Relaxed structures: Nb2WCrN4

The Cr and W atoms of Nb2WCrN4 were arranged in different patterns on the sites that they share. All patterns used one cell of 16 atoms with 4 of these sites, and the atoms and the lattice relaxed.

Nb2WCrN4 (Fmm2), spin-polarized, relaxed in PBEsol (VASP):
{"group": "Fmm2", "cell": {"a": 5.584, "b": 5.71, "c": 9.938}, "sites": [["Cr", "4a", 0, 0, 0.2441], ["N", "8b", 0.25, 0.25, 0.1708], ["N", "8d", 0.2458, 0, 0.9146], ["Nb", "8c", 0, 0.2494, 0.0003], ["W", "4a", 0, 0, 0.751]]}

Nb2WCrN4 (Pmm2), spin-polarized, relaxed in PBEsol (VASP):
{"group": "Pmm2", "cell": {"a": 2.8, "b": 5.709, "c": 4.948}, "sites": [["Cr", "1b", 0, 0.5, 0.5025], ["N", "1c", 0.5, 0, 0.8255], ["N", "1d", 0.5, 0.5, 0.8279], ["N", "2h", 0.5, 0.2517, 0.3405], ["Nb", "2g", 0, 0.2546, 0.0003], ["W", "1a", 0, 0, 0.4959]]}
